Relaxed structures: AgInSeTe

One point defect at a time was put into AgInSeTe: In vacancy; In interstitial. The perfect cell has 32 atoms. Its lattice was held, and the atoms relaxed.

A neutral In vacancy in AgInSeTe (I212121), 32-atom cell, relaxed in PBE (VASP):
31
Lattice="-6.3497 -6.4292 0 -6.3497 6.4292 0 -6.3497 0 -12.5142" pbc="T T T"
Se -7.954 0.02 -12.509
Se -11.095 3.194 -12.509
In -12.676 -4.736 -11.151
In -12.722 1.522 -11.151
Ag -9.687 -1.749 -11.093
Ag -15.712 -1.466 -11.093
Te -17.423 0.021 -9.422
Te -11.024 0.018 -9.379
Te -14.325 3.193 -9.422
Te -8.025 3.196 -9.379
In -12.699 -1.607 -7.766
Ag -9.525 -4.822 -7.707
In -6.35 -1.607 -7.75
Ag -9.525 1.607 -7.623
Se -11.129 -3.179 -6.258
Se -14.27 -0.036 -6.258
Se -7.924 -0.057 -6.221
Se -11.125 3.271 -6.221
In -9.618 -1.554 -4.733
Ag -12.635 1.507 -4.745
Ag -6.414 1.708 -4.745
In -9.431 4.769 -4.733
Te -7.87 -3.191 -3.13
Te -4.829 -0.023 -3.13
Te -11.007 0.153 -2.981
Te -8.042 3.062 -2.981
Ag -6.35 4.822 -1.611
In -3.175 1.607 -1.477
Ag -6.35 -1.607 -1.312
Se -4.75 -3.299 -0.123
Se -7.95 0.084 -0.123

A neutral In interstitial in AgInSeTe (I212121), 32-atom cell, relaxed in PBE (VASP):
33
Lattice="-6.3497 -6.4292 0 -6.3497 6.4292 0 -6.3497 0 -12.5142" pbc="T T T"
Se -7.748 -0.049 -12.479
Se -11.182 3.147 -12.447
Se -10.877 -3.587 -12.221
Ag -15.817 -1.755 -11.112
In -12.765 1.551 -11.005
In -12.583 -5.068 -10.845
Ag -9.168 -1.465 -10.75
Te -7.913 3.106 -9.398
Te -11.048 -0.001 -9.295
Te -14.383 3.021 -9.217
Te -10.923 6.193 -9.246
In -6.308 -1.793 -7.69
In -12.644 -1.719 -7.739
Ag -9.467 1.641 -7.645
Ag -9.623 -4.939 -7.486
Se -8.062 -0.272 -6.365
Se -14.264 -0.215 -6.271
Se -11.268 -3.334 -6.166
Se -11.139 3.083 -6.177
In -9.604 -1.785 -4.79
Ag -6.746 1.385 -4.847
Ag -12.828 1.483 -4.817
In -9.509 4.656 -4.814
Te -4.489 0.349 -3.53
Te -11.251 -0.135 -3.18
Te -7.795 -3.171 -3.126
Te -7.95 3.098 -3.054
Ag -6.765 -0.717 -2.43
In -9.625 1.424 -1.511
Ag -6.329 4.685 -1.44
In -3.047 1.68 -1.312
In -4.818 -0.834 -0.274
Se -7.959 -0.073 -0.066
